Relaxed structures: Mg9Si5

In Mg9Si5, one Si atom in 10 (site 2 of 3) was replaced by Al, Ga or Ge. All runs used one cell of 28 atoms, in which the atoms and the lattice relaxed.

Mg9Si5 (P63/m), relaxed in optPBE-vdW (VASP):
{"group": "P6_3/m", "cell": {"a": 7.174, "c": 12.333}, "sites": [["Mg", "6h", 0.0717, 0.725, 0.75], ["Mg", "12i", 0.0834, 0.6784, 0.0834], ["Si", "2c", "1/3", "2/3", 0.25], ["Si", "4e", 0, 0, 0.1018], ["Si", "4f", "1/3", "2/3", 0.5872]]}

Mg9Si5 (P63/m), relaxed in r2SCAN+SOC (our DFT code):
{"group": "P6_3/m", "cell": {"a": 7.14, "c": 12.287}, "sites": [["Mg", "6h", 0.0719, 0.7263, 0.75], ["Mg", "12i", 0.0842, 0.6787, 0.0832], ["Si", "2c", "1/3", "2/3", 0.25], ["Si", "4e", 0, 0, 0.1007], ["Si", "4f", "1/3", "2/3", 0.5871]]}

Al substituting for Si (site 2 of 3) in Mg9Si5 (P63/m), 1 in 10, relaxed in r2SCAN (our DFT code):
28
Lattice="7.1686 0 0 -3.5843 6.2082 0 0 0 12.3337" pbc="T T T"
Al 0 0 1.009
Si 3.584 2.069 1.12
Mg 0.882 2.615 1.09
Mg -1.76 4.137 1.09
Mg 0.878 5.664 1.09
Mg 2.236 0.44 3.093
Mg 5.669 1.717 3.093
Mg 2.847 4.052 3.093
Si 0 4.139 3.182
Si 0 0 4.728
Si 3.584 2.069 5.139
Mg 0.851 2.474 5.194
Mg -1.868 4.234 5.194
Mg 1.016 5.709 5.194
Si 0 0 7.203
Mg 2.612 0.533 7.234
Mg 5.401 1.996 7.234
Mg 2.74 3.68 7.234
Si 0 4.139 7.273
Mg 0.736 2.176 9.233
Mg -2.068 4.483 9.233
Mg 1.332 5.758 9.233
Si 3.584 2.069 9.308
Si 0 0 10.807
Si 0 4.139 11.265
Mg 2.538 0.495 11.367
Mg 5.471 1.95 11.367
Mg 2.744 3.763 11.367

Al substituting for Si (site 2 of 3) in Mg9Si5 (P63/m), 1 in 10, relaxed in PBEsol (our DFT code):
28
Lattice="7.1609 0 0 -3.5805 6.2015 0 0 0 12.2545" pbc="T T T"
Al 0 0 1.048
Si 3.58 2.067 1.114
Mg 0.877 2.601 1.072
Mg -1.767 4.142 1.072
Mg 0.89 5.661 1.072
Mg 2.241 0.446 3.077
Mg 5.654 1.718 3.077
Mg 2.846 4.038 3.077
Si 0 4.134 3.152
Si 0 0 4.713
Si 3.58 2.067 5.089
Mg 0.845 2.476 5.159
Mg -1.859 4.232 5.159
Mg 1.014 5.696 5.159
Si 0 0 7.194
Mg 2.603 0.531 7.18
Mg 5.4 1.989 7.18
Mg 2.739 3.682 7.18
Si 0 4.134 7.231
Si 3.58 2.067 9.241
Mg 0.731 2.173 9.175
Mg -2.065 4.482 9.175
Mg 1.333 5.749 9.175
Si 0 0 10.754
Si 0 4.134 11.176
Mg 2.541 0.502 11.287
Mg 5.456 1.949 11.287
Mg 2.745 3.75 11.287

Al substituting for Si (site 2 of 3) in Mg9Si5 (P63/m), 1 in 10, relaxed in optPBE-vdW (VASP):
28
Lattice="7.2025 0 0 -3.6012 6.2375 0 0 0 12.3803" pbc="T T T"
Al 0 0 1.058
Si 3.601 2.079 1.118
Mg 0.887 2.615 1.091
Mg -1.78 4.162 1.091
Mg 0.893 5.698 1.091
Mg 2.255 0.441 3.109
Mg 5.693 1.733 3.109
Mg 2.855 4.064 3.109
Si 0 4.158 3.186
Si 0 0 4.752
Si 3.601 2.079 5.153
Mg 0.86 2.492 5.203
Mg -1.874 4.247 5.203
Mg 1.013 5.737 5.203
Si 0 0 7.265
Mg 2.621 0.529 7.26
Mg 5.434 2.005 7.26
Mg 2.749 3.704 7.26
Si 0 4.158 7.299
Si 3.601 2.079 9.335
Mg 0.743 2.185 9.272
Mg -2.081 4.502 9.272
Mg 1.338 5.788 9.272
Si 0 0 10.867
Si 0 4.158 11.303
Mg 2.562 0.497 11.394
Mg 5.491 1.971 11.394
Mg 2.75 3.77 11.394

Al substituting for Si (site 2 of 3) in Mg9Si5 (P63/m), 1 in 10, relaxed in r2SCAN+SOC (our DFT code):
28
Lattice="7.168 0 0 -3.584 6.2077 0 0 0 12.3329" pbc="T T T"
Al 0 0 1.003
Si 3.584 2.069 1.121
Mg 0.882 2.616 1.092
Mg -1.76 4.136 1.092
Mg 0.878 5.664 1.092
Mg 2.236 0.44 3.094
Mg 5.669 1.717 3.094
Mg 2.847 4.051 3.094
Si 0 4.138 3.183
Si 0 0 4.724
Si 3.584 2.069 5.139
Mg 0.851 2.473 5.194
Mg -1.868 4.234 5.194
Mg 1.017 5.708 5.194
Si 0 0 7.201
Mg 2.612 0.533 7.235
Mg 5.4 1.995 7.235
Mg 2.74 3.679 7.235
Si 0 4.138 7.272
Mg 0.736 2.179 9.233
Mg -2.065 4.481 9.233
Mg 1.329 5.756 9.233
Si 3.584 2.069 9.309
Si 0 0 10.799
Si 0 4.138 11.266
Mg 2.536 0.495 11.368
Mg 5.471 1.949 11.368
Mg 2.745 3.764 11.368

Al substituting for Si (site 2 of 3) in Mg9Si5 (P63/m), 1 in 10, relaxed in HSE06 (our DFT code):
28
Lattice="7.1713 0 0 -3.5856 6.2105 0 0 0 12.3359" pbc="T T T"
Al 0 0 1.018
Si 3.586 2.07 1.119
Mg 0.885 2.615 1.089
Mg -1.764 4.136 1.089
Mg 0.878 5.67 1.089
Mg 2.245 0.443 3.107
Mg 5.665 1.723 3.107
Mg 2.847 4.045 3.107
Si 0 4.14 3.181
Si 0 0 4.734
Si 3.586 2.07 5.143
Mg 0.851 2.478 5.194
Mg -1.866 4.235 5.194
Mg 1.015 5.709 5.194
Si 0 0 7.213
Mg 2.609 0.53 7.233
Mg 5.408 1.994 7.233
Mg 2.741 3.686 7.233
Si 0 4.14 7.274
Mg 0.734 2.176 9.234
Mg -2.068 4.486 9.234
Mg 1.334 5.758 9.234
Si 3.586 2.07 9.301
Si 0 0 10.816
Si 0 4.14 11.268
Mg 2.547 0.498 11.354
Mg 5.467 1.956 11.354
Mg 2.744 3.756 11.354

Ga substituting for Si (site 2 of 3) in Mg9Si5 (P63/m), 1 in 10, relaxed in r2SCAN (our DFT code):
28
Lattice="7.1585 0 0 -3.5792 6.1994 0 0 0 12.2896" pbc="T T T"
Mg 0.854 2.553 1.046
Mg -1.796 4.183 1.046
Mg 0.941 5.663 1.046
Si 3.579 2.066 1.1
Ga 0 0 1.157
Mg 2.212 0.433 3.07
Mg 5.678 1.699 3.07
Si 0 4.133 3.12
Mg 2.848 4.068 3.07
Si 0 0 4.819
Si 3.579 2.066 5.096
Mg 0.854 2.496 5.14
Mg -1.845 4.211 5.14
Mg 0.99 5.691 5.14
Mg 2.607 0.524 7.189
Mg 5.401 1.995 7.189
Mg 2.73 3.68 7.189
Si 0 4.133 7.23
Si 0 0 7.285
Mg 0.726 2.137 9.21
Mg -2.092 4.502 9.21
Mg 1.366 5.76 9.21
Si 3.579 2.066 9.252
Si 0 0 10.903
Si 0 4.133 11.208
Mg 2.562 0.503 11.307
Mg 5.442 1.967 11.307
Mg 2.734 3.729 11.307

Ga substituting for Si (site 2 of 3) in Mg9Si5 (P63/m), 1 in 10, relaxed in PBEsol (our DFT code):
28
Lattice="7.1542 0 0 -3.5771 6.1957 0 0 0 12.1976" pbc="T T T"
Mg 0.848 2.534 1.022
Mg -1.806 4.194 1.022
Mg 0.958 5.663 1.022
Si 3.577 2.065 1.089
Ga 0 0 1.218
Mg 2.224 0.439 3.049
Mg 5.662 1.706 3.049
Mg 2.845 4.05 3.049
Si 0 4.13 3.081
Si 0 0 4.802
Si 3.577 2.065 5.037
Mg 0.848 2.496 5.098
Mg -1.839 4.214 5.098
Mg 0.992 5.682 5.098
Mg 2.596 0.522 7.123
Mg 5.404 1.987 7.123
Mg 2.731 3.686 7.123
Si 0 4.13 7.182
Si 0 0 7.277
Mg 0.725 2.139 9.145
Mg -2.087 4.499 9.145
Mg 1.362 5.754 9.145
Si 3.577 2.065 9.171
Si 0 0 10.852
Si 0 4.13 11.102
Mg 2.566 0.509 11.215
Mg 5.431 1.968 11.215
Mg 2.734 3.719 11.215

Ga substituting for Si (site 2 of 3) in Mg9Si5 (P63/m), 1 in 10, relaxed in optPBE-vdW (VASP):
28
Lattice="7.1949 0 0 -3.5974 6.231 0 0 0 12.3354" pbc="T T T"
Mg 0.862 2.558 1.045
Mg -1.813 4.206 1.045
Mg 0.952 5.699 1.045
Si 3.597 2.077 1.094
Ga 0 0 1.226
Mg 2.248 0.438 3.089
Mg 5.692 1.728 3.089
Mg 2.852 4.065 3.089
Si 0 4.154 3.125
Si 0 0 4.827
Si 3.597 2.077 5.113
Mg 0.86 2.508 5.154
Mg -1.855 4.232 5.154
Mg 0.996 5.722 5.154
Mg 2.616 0.52 7.215
Mg 5.436 2.005 7.215
Mg 2.74 3.705 7.215
Si 0 0 7.338
Si 0 4.154 7.256
Mg 0.736 2.154 9.246
Mg -2.1 4.516 9.246
Mg 1.364 5.791 9.246
Si 3.597 2.077 9.279
Si 0 0 10.945
Si 0 4.154 11.242
Mg 2.581 0.503 11.334
Mg 5.469 1.984 11.334
Mg 2.742 3.745 11.334

Ga substituting for Si (site 2 of 3) in Mg9Si5 (P63/m), 1 in 10, relaxed in r2SCAN+SOC (our DFT code):
28
Lattice="7.157 0 0 -3.5785 6.1982 0 0 0 12.2898" pbc="T T T"
Mg 0.855 2.553 1.048
Mg -1.795 4.181 1.048
Mg 0.94 5.662 1.048
Ga 0 0 1.15
Si 3.579 2.066 1.101
Mg 2.211 0.432 3.07
Mg 5.677 1.698 3.07
Si 0 4.132 3.122
Mg 2.848 4.067 3.07
Si 0 0 4.818
Si 3.579 2.066 5.096
Mg 0.854 2.495 5.141
Mg -1.845 4.211 5.141
Mg 0.991 5.691 5.141
Mg 2.606 0.524 7.189
Mg 5.4 1.994 7.189
Mg 2.73 3.68 7.189
Si 0 4.132 7.23
Si 0 0 7.286
Mg 0.726 2.14 9.21
Mg -2.089 4.5 9.21
Mg 1.363 5.757 9.21
Si 3.579 2.066 9.253
Si 0 0 10.895
Si 0 4.132 11.21
Mg 2.56 0.503 11.308
Mg 5.441 1.966 11.308
Mg 2.734 3.729 11.308

Ga substituting for Si (site 2 of 3) in Mg9Si5 (P63/m), 1 in 10, relaxed in HSE06 (our DFT code):
28
Lattice="7.1627 0 0 -3.5814 6.2031 0 0 0 12.2998" pbc="T T T"
Ga 0 0 1.138
Si 3.581 2.068 1.105
Mg 0.862 2.565 1.052
Mg -1.791 4.174 1.052
Mg 0.929 5.667 1.052
Mg 2.226 0.437 3.086
Mg 5.671 1.71 3.086
Si 0 4.135 3.132
Mg 2.846 4.057 3.086
Si 0 0 4.799
Si 3.581 2.068 5.109
Mg 0.853 2.492 5.153
Mg -1.849 4.218 5.153
Mg 0.997 5.695 5.153
Mg 2.605 0.524 7.198
Mg 5.406 1.994 7.198
Mg 2.732 3.685 7.198
Si 0 4.135 7.241
Si 0 0 7.27
Mg 0.727 2.144 9.214
Mg -2.088 4.502 9.214
Mg 1.361 5.76 9.214
Si 3.581 2.068 9.26
Si 0 0 10.885
Si 0 4.135 11.221
Mg 2.561 0.502 11.31
Mg 5.447 1.967 11.31
Mg 2.736 3.734 11.31

Ge substituting for Si (site 2 of 3) in Mg9Si5 (P63/m), 1 in 10, relaxed in r2SCAN (our DFT code):
28
Lattice="7.1463 0 0 -3.5732 6.1889 0 0 0 12.3047" pbc="T T T"
Mg 0.852 2.516 1.021
Mg -1.82 4.193 1.021
Mg 0.968 5.668 1.021
Si 3.573 2.063 1.067
Ge 0 0 1.274
Mg 2.234 0.451 3.089
Mg 5.639 1.709 3.089
Mg 2.847 4.029 3.089
Si 0 4.126 3.079
Si 0 0 4.903
Si 3.573 2.063 5.088
Mg 0.843 2.505 5.134
Mg -1.825 4.206 5.134
Mg 0.982 5.666 5.134
Mg 2.597 0.52 7.179
Mg 5.397 1.989 7.179
Mg 2.725 3.68 7.179
Si 0 4.126 7.224
Si 0 0 7.381
Mg 0.723 2.14 9.225
Si 3.573 2.063 9.226
Mg -2.082 4.492 9.225
Mg 1.358 5.745 9.225
Si 0 0 11.019
Si 0 4.126 11.233
Mg 2.593 0.519 11.275
Mg 5.4 1.986 11.275
Mg 2.726 3.684 11.275

Ge substituting for Si (site 2 of 3) in Mg9Si5 (P63/m), 1 in 10, relaxed in PBEsol (our DFT code):
28
Lattice="7.1375 0 0 -3.5688 6.1813 0 0 0 12.2377" pbc="T T T"
Mg 0.848 2.513 1.013
Mg -1.816 4.19 1.013
Mg 0.968 5.659 1.013
Si 3.569 2.06 1.074
Ge 0 0 1.264
Mg 2.238 0.457 3.074
Mg 5.623 1.71 3.074
Mg 2.846 4.015 3.074
Si 0 4.121 3.067
Si 0 0 4.854
Si 3.569 2.06 5.055
Mg 0.838 2.497 5.114
Mg -1.825 4.207 5.114
Mg 0.987 5.658 5.114
Mg 2.591 0.521 7.139
Mg 5.391 1.983 7.139
Mg 2.725 3.677 7.139
Si 0 4.121 7.199
Si 0 0 7.332
Mg 0.719 2.143 9.174
Si 3.569 2.06 9.18
Mg -2.072 4.487 9.174
Mg 1.354 5.732 9.174
Si 0 0 10.94
Mg 2.584 0.519 11.221
Mg 5.396 1.978 11.221
Mg 2.727 3.684 11.221
Si 0 4.121 11.16

Ge substituting for Si (site 2 of 3) in Mg9Si5 (P63/m), 1 in 10, relaxed in optPBE-vdW (VASP):
28
Lattice="7.18 0 0 -3.59 6.2181 0 0 0 12.3577" pbc="T T T"
Mg 0.861 2.532 1.032
Mg -1.828 4.206 1.032
Mg 0.967 5.698 1.032
Si 3.59 2.073 1.075
Ge 0 0 1.277
Mg 2.259 0.454 3.106
Mg 5.657 1.73 3.106
Mg 2.853 4.034 3.106
Si 0 4.145 3.099
Si 0 0 4.891
Si 3.59 2.073 5.115
Mg 0.85 2.512 5.158
Mg -1.84 4.227 5.158
Mg 0.99 5.698 5.158
Mg 2.61 0.519 7.218
Mg 5.425 2.001 7.218
Mg 2.735 3.698 7.218
Si 0 4.145 7.259
Si 0 0 7.405
Si 3.59 2.073 9.271
Mg 0.733 2.16 9.263
Mg -2.086 4.504 9.263
Mg 1.353 5.773 9.263
Si 0 0 11.026
Mg 2.6 0.516 11.325
Mg 5.433 1.994 11.325
Mg 2.737 3.708 11.325
Si 0 4.145 11.282

Ge substituting for Si (site 2 of 3) in Mg9Si5 (P63/m), 1 in 10, relaxed in r2SCAN+SOC (our DFT code):
28
Lattice="7.145 0 0 -3.5725 6.1878 0 0 0 12.3049" pbc="T T T"
Mg 0.851 2.516 1.02
Mg -1.819 4.193 1.02
Mg 0.968 5.667 1.02
Si 3.573 2.063 1.066
Ge 0 0 1.276
Mg 2.235 0.452 3.089
Mg 5.636 1.71 3.089
Mg 2.846 4.026 3.089
Si 0 4.125 3.079
Si 0 0 4.9
Si 3.573 2.063 5.089
Mg 0.842 2.505 5.135
Mg -1.824 4.206 5.135
Mg 0.982 5.665 5.135
Mg 2.597 0.52 7.18
Mg 5.396 1.989 7.18
Mg 2.724 3.679 7.18
Si 0 4.125 7.224
Si 0 0 7.377
Mg 0.722 2.139 9.225
Si 3.573 2.063 9.227
Mg -2.081 4.493 9.225
Mg 1.359 5.744 9.225
Si 0 0 11.022
Si 0 4.125 11.233
Mg 2.593 0.519 11.275
Mg 5.399 1.986 11.275
Mg 2.726 3.683 11.275

Ge substituting for Si (site 2 of 3) in Mg9Si5 (P63/m), 1 in 10, relaxed in HSE06 (our DFT code):
28
Lattice="7.1502 0 0 -3.5751 6.1923 0 0 0 12.2932" pbc="T T T"
Mg 0.853 2.521 1.022
Mg -1.818 4.193 1.022
Mg 0.965 5.671 1.022
Si 3.575 2.064 1.068
Ge 0 0 1.262
Mg 2.239 0.452 3.088
Mg 5.639 1.713 3.088
Mg 2.847 4.027 3.088
Si 0 4.128 3.081
Si 0 0 4.882
Si 3.575 2.064 5.086
Mg 0.842 2.503 5.134
Mg -1.829 4.212 5.134
Mg 0.987 5.67 5.134
Mg 2.597 0.521 7.175
Mg 5.401 1.989 7.175
Mg 2.728 3.683 7.175
Si 0 4.128 7.22
Si 0 0 7.364
Mg 0.724 2.143 9.215
Si 3.575 2.064 9.221
Mg -2.081 4.493 9.215
Mg 1.357 5.748 9.215
Si 0 0 10.991
Si 0 4.128 11.222
Mg 2.589 0.519 11.268
Mg 5.406 1.983 11.268
Mg 2.73 3.691 11.268
